Crystal record: MoWPt3Au3 (I4mm)

This crystal was modelled from Mo2Pt3Au3 (P4mm; itself made from MoPt3 by substitution) by replacing 50% of the Mo by W in an ordered pattern.

Method
Structure relaxed by PBE in the program VASP. Relaxed separately: the machine-learned potential MACE-MPA-0.

Computing times, on virtual CPUs of a shared server
Method | k-points | One run
PBE (VASP) | 5×5×5 | 2.3 min on 4 CPUs
r2SCAN (VASP) | 5×5×5 | 3.3 min on 6 CPUs
MACE-MPA-0 | n/a | 1.1 s on 1 CPU
One run is the wall time to compute the 16-atom cell from scratch, at fixed geometry with those k-points, plus any analysis of its bands, orbitals and charges, which differs between methods.

The density of states is a broadened average over interpolated bands, and can be 20% or more from the value at the Fermi level itself.

Structure
The crystal is tetragonal (I4mm). Its primitive cell in POSCAR format:
MoWPt3Au3
1.0
-3.9832 3.9832 0
-3.9832 -3.9832 0
3.9832 0 8.3298
W Mo Pt Au
2 2 6 6
Direct
0.0048 0.0048 0.0096
0.7419 0.7419 0.4838
0.5044 0.5044 0.0088
0.2433 0.2433 0.4867
0.8727 0.8727 0.2463
0.3736 0.3736 0.2463
0.3736 0.8727 0.2463
0.8727 0.3736 0.2463
0.0097 0.5097 0.0194
0.5097 0.0097 0.0194
0.1257 0.1257 0.7532
0.6274 0.6274 0.7532
0.6274 0.1257 0.7532
0.1257 0.6274 0.7532
0.2436 0.7436 0.4871
0.7436 0.2436 0.4871

Stability
At 0 K, MACE-MPA-0 finds no imaginary vibration in a supercell of 64 atoms. In PBE it is unstable against its elements.

Properties
Formation energy (eV/atom): PBE gives 0.293, MACE-MPA-0 gives 0.256
Volume per atom (Å³): PBE gives 16.52, MACE-MPA-0 gives 16.73
Bulk modulus (GPa): MACE-MPA-0 gives 196
Density of states within 0.4 eV of E_F (states/eV per atom): PBE gives 1.49

It has no band gap in PBE, and the states at the Fermi level are mainly Mo d, Pt d and W d.